Relaxed structures: IrRu5

Biaxial strain was applied to IrRu5 in the (001) plane. Positive strain is tensile. The atoms and the rest of the lattice relaxed, so that the only stress is the imposed one.

IrRu5 (Cmmm), -1% biaxial strain in the (001) plane, relaxed in r2SCAN (VASP):
{"group": "Cmmm", "cell": {"a": 3.763, "b": 11.28, "c": 3.832}, "sites": [["Ir", "2c", 0, 0.5, 0.5], ["Ru", "2a", 0, 0, 0], ["Ru", "4i", 0, 0.3325, 0], ["Ru", "4j", 0, 0.1677, 0.5]]}

IrRu5 (Cmmm), -1% biaxial strain in the (001) plane, relaxed in PBEsol (VASP):
{"group": "Cmmm", "cell": {"a": 3.742, "b": 11.216, "c": 3.81}, "sites": [["Ir", "2c", 0, 0.5, 0.5], ["Ru", "2a", 0, 0, 0], ["Ru", "4i", 0, 0.3325, 0], ["Ru", "4j", 0, 0.1678, 0.5]]}

IrRu5 (Cmmm), -2% biaxial strain in the (001) plane, relaxed in r2SCAN (VASP):
{"group": "Cmmm", "cell": {"a": 3.725, "b": 11.166, "c": 3.869}, "sites": [["Ir", "2c", 0, 0.5, 0.5], ["Ru", "2a", 0, 0, 0], ["Ru", "4i", 0, 0.3326, 0], ["Ru", "4j", 0, 0.168, 0.5]]}

IrRu5 (Cmmm), -2% biaxial strain in the (001) plane, relaxed in PBEsol (VASP):
{"group": "Cmmm", "cell": {"a": 3.704, "b": 11.103, "c": 3.847}, "sites": [["Ir", "2c", 0, 0.5, 0.5], ["Ru", "2a", 0, 0, 0], ["Ru", "4i", 0, 0.3326, 0], ["Ru", "4j", 0, 0.168, 0.5]]}

IrRu5 (Cmmm), -3% biaxial strain in the (001) plane, relaxed in r2SCAN (VASP):
{"group": "Cmmm", "cell": {"a": 3.687, "b": 11.052, "c": 3.907}, "sites": [["Ir", "2c", 0, 0.5, 0.5], ["Ru", "2a", 0, 0, 0], ["Ru", "4i", 0, 0.3327, 0], ["Ru", "4j", 0, 0.1682, 0.5]]}

IrRu5 (Cmmm), -3% biaxial strain in the (001) plane, relaxed in PBEsol (VASP):
{"group": "Cmmm", "cell": {"a": 3.666, "b": 10.99, "c": 3.883}, "sites": [["Ir", "2c", 0, 0.5, 0.5], ["Ru", "2a", 0, 0, 0], ["Ru", "4i", 0, 0.3326, 0], ["Ru", "4j", 0, 0.1682, 0.5]]}

IrRu5 (Cmmm), -3% biaxial strain in the (001) plane, other dimensions held, relaxed in r2SCAN (VASP):
{"group": "Cmmm", "cell": {"a": 3.687, "b": 11.052, "c": 3.799}, "sites": [["Ir", "2c", 0, 0.5, 0.5], ["Ru", "2a", 0, 0, 0], ["Ru", "4i", 0, 0.3325, 0], ["Ru", "4j", 0, 0.1679, 0.5]]}

IrRu5 (Cmmm), -3% biaxial strain in the (001) plane, other dimensions held, relaxed in PBEsol (VASP):
{"group": "Cmmm", "cell": {"a": 3.666, "b": 10.99, "c": 3.777}, "sites": [["Ir", "2c", 0, 0.5, 0.5], ["Ru", "2a", 0, 0, 0], ["Ru", "4i", 0, 0.3325, 0], ["Ru", "4j", 0, 0.1679, 0.5]]}
